Relaxed structures: InSn3

A uniaxial stress strained InSn3 along [111]. Positive strain is tensile. The atoms and the rest of the lattice relaxed, so that the only stress is the imposed one.

InSn3 (Fm-3m), -0.8% uniaxial strain along [111], relaxed in r2SCAN (VASP):
{"group": "R-3m", "cell": {"a": 5.383, "c": 13.029}, "sites": [["In", "3b", 0, 0, 0.5], ["Sn", "3a", 0, 0, 0], ["Sn", "6c", 0, 0, 0.2507]]}

InSn3 (Fm-3m), -0.8% uniaxial strain along [111], relaxed in PBEsol (VASP):
{"group": "R-3m", "cell": {"a": 5.32, "c": 12.883}, "sites": [["In", "3b", 0, 0, 0.5], ["Sn", "3a", 0, 0, 0], ["Sn", "6c", 0, 0, 0.2505]]}

InSn3 (Fm-3m), +0.8% uniaxial strain along [111], relaxed in r2SCAN (VASP):
{"group": "R-3m", "cell": {"a": 5.34, "c": 13.239}, "sites": [["In", "3b", 0, 0, 0.5], ["Sn", "3a", 0, 0, 0], ["Sn", "6c", 0, 0, 0.2493]]}

InSn3 (Fm-3m), +0.8% uniaxial strain along [111], relaxed in PBEsol (VASP):
{"group": "R-3m", "cell": {"a": 5.281, "c": 13.091}, "sites": [["In", "3b", 0, 0, 0.5], ["Sn", "3a", 0, 0, 0], ["Sn", "6c", 0, 0, 0.2496]]}

InSn3 (Fm-3m), +1.6% uniaxial strain along [111], relaxed in r2SCAN (VASP):
{"group": "R-3m", "cell": {"a": 5.306, "c": 13.344}, "sites": [["In", "3b", 0, 0, 0.5], ["Sn", "3a", 0, 0, 0], ["Sn", "6c", 0, 0, 0.2484]]}

InSn3 (Fm-3m), +1.6% uniaxial strain along [111], relaxed in PBEsol (VASP):
{"group": "R-3m", "cell": {"a": 5.254, "c": 13.195}, "sites": [["In", "3b", 0, 0, 0.5], ["Sn", "3a", 0, 0, 0], ["Sn", "6c", 0, 0, 0.2489]]}

InSn3 (Fm-3m), +1.6% uniaxial strain along [111], other dimensions held, relaxed in r2SCAN (VASP):
{"group": "R-3m", "cell": {"a": 5.362, "c": 13.344}, "sites": [["In", "3b", 0, 0, 0.5], ["Sn", "3a", 0, 0, 0], ["Sn", "6c", 0, 0, 0.2492]]}

InSn3 (Fm-3m), +1.6% uniaxial strain along [111], other dimensions held, relaxed in PBEsol (VASP):
{"group": "R-3m", "cell": {"a": 5.302, "c": 13.195}, "sites": [["In", "3b", 0, 0, 0.5], ["Sn", "3a", 0, 0, 0], ["Sn", "6c", 0, 0, 0.2494]]}
